Computed properties of Al2B2N3P (Cm)

The starting structure is that of BN (P6_3mc), with 1/4 of the N replaced by P and 1/2 of the B replaced by Al in one ordered arrangement.

Structure relaxed by PBE in the program VASP. Also run on that structure: the hybrid HSE06@PBE (GPAW) and r2SCAN (VASP). Relaxed separately: the machine-learned potential PET-MAD-S 1.6.

Computing times, on virtual CPUs of a shared server
Method | k-points | One run
PBE (VASP) | 9×6×9 | not given
r2SCAN (VASP) | 9×6×9 | not given
HSE06@PBE (GPAW) | 5×3×5 | 4.8 min on 2 CPUs
PET-MAD-S 1.6 | n/a | under 1 s on 1 CPU
One run is the wall time to compute the 8-atom cell from scratch, at fixed geometry with those k-points, plus any analysis of its bands, orbitals and charges, which differs between methods.

A machine-learned potential finds that this structure, once disturbed, distorts and gains at least 58 meV per atom. The formation energy's elemental references include orthorhombic P.

data_Al2B2N3P
_symmetry_space_group_name_H-M 'Cm'
_symmetry_Int_Tables_number 8
_cell_length_a 11.145
_cell_length_b 3.055
_cell_length_c 5.225
_cell_angle_alpha 90
_cell_angle_beta 116.69
_cell_angle_gamma 90
loop_
_atom_site_label
_atom_site_fract_x
_atom_site_fract_y
_atom_site_fract_z
B1 0.9902 0 0.6741
B2 0.4801 0 0.1221
N1 0.8371 0 0.5012
N2 0.541 0 0.8834
N3 0.3188 0 0.9932
Al1 0.7459 0 0.0869
Al2 0.2828 0 0.6141
P1 0.0543 0 0.375

Property | Method and value
Band gap (eV) | PBE gives 1.68, HSE06@PBE gives 2.63, r2SCAN gives 1.98
Formation energy (eV/atom) | PBE gives −0.757, PET-MAD-S 1.6 gives −0.885
Volume per atom (Å³) | PBE gives 9.94, PET-MAD-S 1.6 gives 9.79
Harmonic-mean electron mass (m_e) | PBE gives 0.481

In PBE the gap is direct; the valence edge is mainly P p, B p and N p.

At 0 K, PET-MAD-S 1.6 finds it unstable against strain.